Relaxed structures: Co3Pt2PdNi2

A uniaxial stress strained Co3Pt2PdNi2 along [001]. Positive strain is tensile. Indices refer to the conventional cell of the ordered crystal (Pmmm). On the tetragonal axes of the simpler crystal in which Co and Pd aren't told apart, [001] is of the type <001>. The atoms and the rest of the lattice relaxed, so that the only stress is the imposed one.

Co3Pt2PdNi2 (Pmmm), spin-polarized, relaxed in r2SCAN (VASP):
{"group": "Pmmm", "cell": {"a": 3.649, "b": 3.69, "c": 7.513}, "sites": [["Co", "1g", 0, 0.5, 0.5], ["Co", "2t", 0.5, 0.5, 0.2617], ["Ni", "1d", 0.5, 0, 0.5], ["Ni", "1e", 0, 0.5, 0], ["Pd", "1b", 0.5, 0, 0], ["Pt", "2q", 0, 0, 0.2615]]}

Co3Pt2PdNi2 (Pmmm), -1.2% uniaxial strain along [001], spin-polarized, relaxed in r2SCAN (VASP):
{"group": "Pmmm", "cell": {"a": 3.673, "b": 3.698, "c": 7.423}, "sites": [["Co", "1g", 0, 0.5, 0.5], ["Co", "2t", 0.5, 0.5, 0.2625], ["Ni", "1d", 0.5, 0, 0.5], ["Ni", "1e", 0, 0.5, 0], ["Pd", "1b", 0.5, 0, 0], ["Pt", "2q", 0, 0, 0.2613]]}

Co3Pt2PdNi2 (Pmmm), +1.2% uniaxial strain along [001], spin-polarized, relaxed in r2SCAN (VASP):
{"group": "Pmmm", "cell": {"a": 3.626, "b": 3.683, "c": 7.603}, "sites": [["Co", "1g", 0, 0.5, 0.5], ["Co", "2t", 0.5, 0.5, 0.2613], ["Ni", "1d", 0.5, 0, 0.5], ["Ni", "1e", 0, 0.5, 0], ["Pd", "1b", 0.5, 0, 0], ["Pt", "2q", 0, 0, 0.2614]]}

Co3Pt2PdNi2 (Pmmm), +2.4% uniaxial strain along [001], spin-polarized, relaxed in r2SCAN (VASP):
{"group": "Pmmm", "cell": {"a": 3.603, "b": 3.678, "c": 7.693}, "sites": [["Co", "1g", 0, 0.5, 0.5], ["Co", "2t", 0.5, 0.5, 0.261], ["Ni", "1d", 0.5, 0, 0.5], ["Ni", "1e", 0, 0.5, 0], ["Pd", "1b", 0.5, 0, 0], ["Pt", "2q", 0, 0, 0.2613]]}

Co3Pt2PdNi2 (Pmmm), +2.4% uniaxial strain along [001], other dimensions held, spin-polarized, relaxed in r2SCAN (VASP):
{"group": "Pmmm", "cell": {"a": 3.648, "b": 3.69, "c": 7.693}, "sites": [["Co", "1g", 0, 0.5, 0.5], ["Co", "2t", 0.5, 0.5, 0.2612], ["Ni", "1d", 0.5, 0, 0.5], ["Ni", "1e", 0, 0.5, 0], ["Pd", "1b", 0.5, 0, 0], ["Pt", "2q", 0, 0, 0.2614]]}
